Relaxed structures: TiRu

In TiRu, every Ti atom was replaced by Mo or W. Each began in the structure of TiRu, and the atoms and the lattice relaxed within its symmetry.

MoRu (Pm-3m), spin-polarized, unstable to distortion according to a learned potential, relaxed in PBEsol (GPAW):
{"group": "Pm-3m", "cell": {"a": 3.076}, "sites": [["Mo", "1a", 0, 0, 0], ["Ru", "1b", 0.5, 0.5, 0.5]]}

WRu (Pm-3m), spin-polarized, unstable to distortion according to a learned potential, relaxed in PBEsol (GPAW):
{"group": "Pm-3m", "cell": {"a": 3.09}, "sites": [["Ru", "1b", 0.5, 0.5, 0.5], ["W", "1a", 0, 0, 0]]}

WRu (Pm-3m), held on the lattice of TiRu, spin-polarized, relaxed in PBEsol (GPAW):
{"group": "Pm-3m", "cell": {"a": 3.047}, "sites": [["Ru", "1b", 0.5, 0.5, 0.5], ["W", "1a", 0, 0, 0]]}
